Crystal record: BaPdSb (P-6m2)

BaPdSb was built from BaPdAs (P-6m2) by replacing As by Sb.

How was it computed?
The geometry is from r2SCAN (our DFT code, 500 eV cutoff) under symmetry constraints. Values from the hybrid HSE06 (our DFT code) follow a separate relaxation.

Computing times, on virtual CPUs of a shared AMD EPYC server
Method | k-points | One run
r2SCAN (our DFT code) | 9×9×8 | 34 s on 1 CPU
r2SCAN+rVV10 (VASP) | 9×9×8 | not given
r2SCAN-L (VASP) | 9×9×8 | not given
HSE06 (our DFT code) | 7×7×7 | 77 s on 2 CPUs
One run is the wall time to compute the 3-atom cell from scratch, at fixed geometry with those k-points, plus any analysis of its bands, orbitals and charges, which differs between methods.

The plasma energy is the unscreened one, from the bands' slopes on the Fermi surface, which was sampled on a fine grid of its own, and not on the k-mesh. It is not the plasmon's energy, which is shifted by transitions between bands. Among metals that have been measured, Drude fits to optical data mostly come within 10% of such values for simple and noble metals. They are up to about 40% lower for transition metals and their compounds, and lower still for strongly correlated ones. The mean over directions is a root mean square, and can be far from the value in any one direction: here the values in the basal plane and along c differ by a factor of up to 3.4. The resistivity is only the part that phonons cause in a perfect, ordered crystal, by the Boltzmann equation with harmonic phonons and no thermal expansion. ABINIT's is scaled to our DFT code's PBEsol plasma energy. In tests, half of 74 compounds measured 1.1 to 2 times r2SCAN's value, or 1.2 to 2.1 times PBEsol's, in part from their defects. A quarter measured more, carbides often several times as much, and a few about a third less than was computed. The mean over directions is the inverse of the mean conductivity, and is near a polycrystal's value. HSE06 tends to make a metal's bands too wide and its moments too large, so a GGA is often nearer to measurement.

Where are the atoms?
data_BaPdSb
_symmetry_space_group_name_H-M 'P-6m2'
_symmetry_Int_Tables_number 187
_cell_length_a 4.601
_cell_length_b 4.601
_cell_length_c 4.937
_cell_angle_alpha 90
_cell_angle_beta 90
_cell_angle_gamma 120
loop_
_atom_site_label
_atom_site_fract_x
_atom_site_fract_y
_atom_site_fract_z
Sb1 0.6667 0.3333 0.5
Pd1 0.3333 0.6667 0.5
Ba1 0 0 0

What does the calculation predict?
Formation energy (eV/atom): r2SCAN gives −1.031, HSE06 gives −1.087
Volume per atom (Å³): r2SCAN gives 30.17, HSE06 gives 30.19
Resistivity from phonons at 300 K (mean over directions), in μΩ cm: r2SCAN gives 29.6
Drude plasma energy (mean over directions), in eV: r2SCAN gives 4.16

It has no band gap in r2SCAN, and the states at the Fermi level are mainly Sb p and Pd d. It has none in HSE06 either. In ABINIT, PBEsol gives a resistivity from phonons at 300 K (mean over directions) of 40.8 μΩ cm (while in our DFT code it gives 34.9 μΩ cm).

What is known of its stability?
At 0 K, r2SCAN finds no imaginary vibration in a supercell of 144 atoms.